Relaxed structures: TaW5N6

The amount of O in TaW5N6 was varied, by putting it in place of one N atom (site 1 of 6) in cells of 36 and 12 atoms. In each cell the atoms and the lattice relaxed.

O substituting for N (site 1 of 6) in TaW5N6 (P3m1), 5.56% O, relaxed in r2SCAN (VASP):
{"group": "P31m", "cell": {"a": 5.077, "c": 19.269}, "sites": [["N", "1a", 0, 0, 0.449], ["N", "1a", 0, 0, 0.7813], ["N", "2b", "1/3", "2/3", 0.119], ["N", "2b", "1/3", "2/3", 0.4508], ["N", "2b", "1/3", "2/3", 0.7825], ["N", "3c", 0, 0.3345, 0.6164], ["N", "3c", 0, 0.3388, 0.2842], ["N", "3c", 0, 0.3498, 0.9472], ["O", "1a", 0, 0, 0.1091], ["Ta", "1a", 0, 0, 0.9969], ["Ta", "2b", "1/3", "2/3", 0.0155], ["W", "1a", 0, 0, 0.3453], ["W", "1a", 0, 0, 0.6785], ["W", "2b", "1/3", "2/3", 0.3477], ["W", "2b", "1/3", "2/3", 0.6791], ["W", "3c", 0, 0.3296, 0.1814], ["W", "3c", 0, 0.3316, 0.5129], ["W", "3c", 0, 0.3326, 0.8449]]}

O substituting for N (site 1 of 6) in TaW5N6 (P3m1), 5.56% O, relaxed in PBE (VASP):
{"group": "P31m", "cell": {"a": 5.101, "c": 19.331}, "sites": [["N", "1a", 0, 0, 0.449], ["N", "1a", 0, 0, 0.7814], ["N", "2b", "1/3", "2/3", 0.1191], ["N", "2b", "1/3", "2/3", 0.4509], ["N", "2b", "1/3", "2/3", 0.7825], ["N", "3c", 0, 0.3343, 0.6164], ["N", "3c", 0, 0.3395, 0.2843], ["N", "3c", 0, 0.3502, 0.9469], ["O", "1a", 0, 0, 0.1099], ["Ta", "1a", 0, 0, 0.997], ["Ta", "2b", "1/3", "2/3", 0.0154], ["W", "1a", 0, 0, 0.3451], ["W", "1a", 0, 0, 0.6785], ["W", "2b", "1/3", "2/3", 0.3477], ["W", "2b", "1/3", "2/3", 0.6789], ["W", "3c", 0, 0.3308, 0.1815], ["W", "3c", 0, 0.3317, 0.5129], ["W", "3c", 0, 0.3325, 0.8447]]}

O substituting for N (site 1 of 6) in TaW5N6 (P3m1), 16.7% O, relaxed in r2SCAN (VASP):
12
Lattice="2.9105 0 0 -1.4552 2.5206 0 0 0 19.5062" pbc="T T T"
Ta 0 1.68 0.15
O 0 1.68 2.241
W 1.455 0.84 3.593
N 1.455 0.84 5.572
W 0 1.68 6.811
N 0 1.68 8.807
W 1.455 0.84 10.022
N 1.455 0.84 12.013
W 0 1.68 13.239
N 0 1.68 15.245
W 1.455 0.84 16.458
N 1.455 0.84 18.399

O substituting for N (site 1 of 6) in TaW5N6 (P3m1), 16.7% O, relaxed in PBE (VASP):
12
Lattice="2.9264 0 0 -1.4632 2.5344 0 0 0 19.5574" pbc="T T T"
Ta 0 1.69 0.145
O 0 1.69 2.256
W 1.463 0.845 3.606
N 1.463 0.845 5.59
W 0 1.69 6.828
N 0 1.69 8.83
W 1.463 0.845 10.047
N 1.463 0.845 12.047
W 0 1.69 13.271
N 0 1.69 15.281
W 1.463 0.845 16.496
N 1.463 0.845 18.449
